Relaxed structures: HfWTi2C4

In HfWTi2C4, every Ti atom was replaced by Zr or Nb. Each began in the structure of HfWTi2C4, and the atoms and the lattice relaxed within its symmetry.

HfWTi2C4 (Pmmm), relaxed in PBEsol (our DFT code):
{"group": "Pmmm", "cell": {"a": 3.093, "b": 4.374, "c": 6.222}, "sites": [["C", "1e", 0, 0.5, 0], ["C", "1g", 0, 0.5, 0.5], ["C", "2s", 0.5, 0, 0.2401], ["Hf", "1c", 0, 0, 0.5], ["Ti", "2t", 0.5, 0.5, 0.247], ["W", "1a", 0, 0, 0]]}

HfWTi2C4 (Pmmm), relaxed in optPBE-vdW (VASP):
{"group": "Pmmm", "cell": {"a": 3.132, "b": 4.429, "c": 6.298}, "sites": [["C", "1e", 0, 0.5, 0], ["C", "1g", 0, 0.5, 0.5], ["C", "2s", 0.5, 0, 0.2403], ["Hf", "1c", 0, 0, 0.5], ["Ti", "2t", 0.5, 0.5, 0.2469], ["W", "1a", 0, 0, 0]]}

HfWTi2C4 (Pmmm), relaxed in r2SCAN+SOC (our DFT code):
{"group": "Pmmm", "cell": {"a": 3.114, "b": 4.4, "c": 6.26}, "sites": [["C", "1e", 0, 0.5, 0], ["C", "1g", 0, 0.5, 0.5], ["C", "2s", 0.5, 0, 0.2401], ["Hf", "1c", 0, 0, 0.5], ["Ti", "2t", 0.5, 0.5, 0.2469], ["W", "1a", 0, 0, 0]]}

HfWTi2C4 (Pmmm), relaxed in HSE06 (our DFT code):
{"group": "Pmmm", "cell": {"a": 3.106, "b": 4.378, "c": 6.239}, "sites": [["C", "1e", 0, 0.5, 0], ["C", "1g", 0, 0.5, 0.5], ["C", "2s", 0.5, 0, 0.2399], ["Hf", "1c", 0, 0, 0.5], ["Ti", "2t", 0.5, 0.5, 0.247], ["W", "1a", 0, 0, 0]]}

HfWZr2C4 (Pmmm), relaxed in PBEsol (our DFT code):
{"group": "Pmmm", "cell": {"a": 3.219, "b": 4.548, "c": 6.46}, "sites": [["C", "1e", 0, 0.5, 0], ["C", "1g", 0, 0.5, 0.5], ["C", "2s", 0.5, 0, 0.2393], ["Hf", "1c", 0, 0, 0.5], ["W", "1a", 0, 0, 0], ["Zr", "2t", 0.5, 0.5, 0.2473]]}

HfWZr2C4 (Pmmm), relaxed in optPBE-vdW (VASP):
{"group": "Pmmm", "cell": {"a": 3.259, "b": 4.602, "c": 6.536}, "sites": [["C", "1e", 0, 0.5, 0], ["C", "1g", 0, 0.5, 0.5], ["C", "2s", 0.5, 0, 0.2403], ["Hf", "1c", 0, 0, 0.5], ["W", "1a", 0, 0, 0], ["Zr", "2t", 0.5, 0.5, 0.2473]]}

HfWZr2C4 (Pmmm), relaxed in r2SCAN+SOC (our DFT code):
{"group": "Pmmm", "cell": {"a": 3.244, "b": 4.579, "c": 6.506}, "sites": [["C", "1e", 0, 0.5, 0], ["C", "1g", 0, 0.5, 0.5], ["C", "2s", 0.5, 0, 0.2396], ["Hf", "1c", 0, 0, 0.5], ["W", "1a", 0, 0, 0], ["Zr", "2t", 0.5, 0.5, 0.2471]]}

HfWZr2C4 (Pmmm), relaxed in HSE06 (our DFT code):
{"group": "Pmmm", "cell": {"a": 3.233, "b": 4.558, "c": 6.481}, "sites": [["C", "1e", 0, 0.5, 0], ["C", "1g", 0, 0.5, 0.5], ["C", "2s", 0.5, 0, 0.239], ["Hf", "1c", 0, 0, 0.5], ["W", "1a", 0, 0, 0], ["Zr", "2t", 0.5, 0.5, 0.2471]]}

HfWNb2C4 (Pmmm), unstable to distortion according to a learned potential, relaxed in PBEsol (our DFT code):
{"group": "Pmmm", "cell": {"a": 3.146, "b": 4.451, "c": 6.312}, "sites": [["C", "1e", 0, 0.5, 0], ["C", "1g", 0, 0.5, 0.5], ["C", "2s", 0.5, 0, 0.242], ["Hf", "1c", 0, 0, 0.5], ["Nb", "2t", 0.5, 0.5, 0.2467], ["W", "1a", 0, 0, 0]]}

HfWNb2C4 (Pmmm), unstable to distortion according to a learned potential, relaxed in optPBE-vdW (VASP):
{"group": "Pmmm", "cell": {"a": 3.183, "b": 4.502, "c": 6.382}, "sites": [["C", "1e", 0, 0.5, 0], ["C", "1g", 0, 0.5, 0.5], ["C", "2s", 0.5, 0, 0.2428], ["Hf", "1c", 0, 0, 0.5], ["Nb", "2t", 0.5, 0.5, 0.246], ["W", "1a", 0, 0, 0]]}

HfWNb2C4 (Pmmm), unstable to distortion according to a learned potential, relaxed in r2SCAN+SOC (our DFT code):
{"group": "Pmmm", "cell": {"a": 3.168, "b": 4.478, "c": 6.348}, "sites": [["C", "1e", 0, 0.5, 0], ["C", "1g", 0, 0.5, 0.5], ["C", "2s", 0.5, 0, 0.2426], ["Hf", "1c", 0, 0, 0.5], ["Nb", "2t", 0.5, 0.5, 0.2444], ["W", "1a", 0, 0, 0]]}

HfWNb2C4 (Pmmm), unstable to distortion according to a learned potential, relaxed in HSE06 (our DFT code):
{"group": "Pmmm", "cell": {"a": 3.145, "b": 4.465, "c": 6.326}, "sites": [["C", "1e", 0, 0.5, 0], ["C", "1g", 0, 0.5, 0.5], ["C", "2s", 0.5, 0, 0.242], ["Hf", "1c", 0, 0, 0.5], ["Nb", "2t", 0.5, 0.5, 0.245], ["W", "1a", 0, 0, 0]]}

HfWZr2C4 (Pmmm), held on the lattice of HfWTi2C4, relaxed in r2SCAN (our DFT code):
{"group": "Pmmm", "cell": {"a": 3.115, "b": 4.402, "c": 6.262}, "sites": [["C", "1e", 0, 0.5, 0], ["C", "1g", 0, 0.5, 0.5], ["C", "2s", 0.5, 0, 0.2408], ["Hf", "1c", 0, 0, 0.5], ["W", "1a", 0, 0, 0], ["Zr", "2t", 0.5, 0.5, 0.2478]]}

HfWZr2C4 (Pmmm), held on the lattice of HfWTi2C4, relaxed in PBEsol (our DFT code):
{"group": "Pmmm", "cell": {"a": 3.093, "b": 4.374, "c": 6.222}, "sites": [["C", "1e", 0, 0.5, 0], ["C", "1g", 0, 0.5, 0.5], ["C", "2s", 0.5, 0, 0.2408], ["Hf", "1c", 0, 0, 0.5], ["W", "1a", 0, 0, 0], ["Zr", "2t", 0.5, 0.5, 0.248]]}

HfWZr2C4 (Pmmm), held on the lattice of HfWTi2C4, relaxed in optPBE-vdW (VASP):
{"group": "Pmmm", "cell": {"a": 3.132, "b": 4.429, "c": 6.298}, "sites": [["C", "1e", 0, 0.5, 0], ["C", "1g", 0, 0.5, 0.5], ["C", "2s", 0.5, 0, 0.2412], ["Hf", "1c", 0, 0, 0.5], ["W", "1a", 0, 0, 0], ["Zr", "2t", 0.5, 0.5, 0.2479]]}

HfWZr2C4 (Pmmm), held on the lattice of HfWTi2C4, relaxed in r2SCAN+SOC (our DFT code):
{"group": "Pmmm", "cell": {"a": 3.114, "b": 4.4, "c": 6.26}, "sites": [["C", "1e", 0, 0.5, 0], ["C", "1g", 0, 0.5, 0.5], ["C", "2s", 0.5, 0, 0.2408], ["Hf", "1c", 0, 0, 0.5], ["W", "1a", 0, 0, 0], ["Zr", "2t", 0.5, 0.5, 0.2478]]}

HfWZr2C4 (Pmmm), held on the lattice of HfWTi2C4, relaxed in HSE06 (our DFT code):
{"group": "Pmmm", "cell": {"a": 3.105, "b": 4.378, "c": 6.239}, "sites": [["C", "1e", 0, 0.5, 0], ["C", "1g", 0, 0.5, 0.5], ["C", "2s", 0.5, 0, 0.2401], ["Hf", "1c", 0, 0, 0.5], ["W", "1a", 0, 0, 0], ["Zr", "2t", 0.5, 0.5, 0.2478]]}
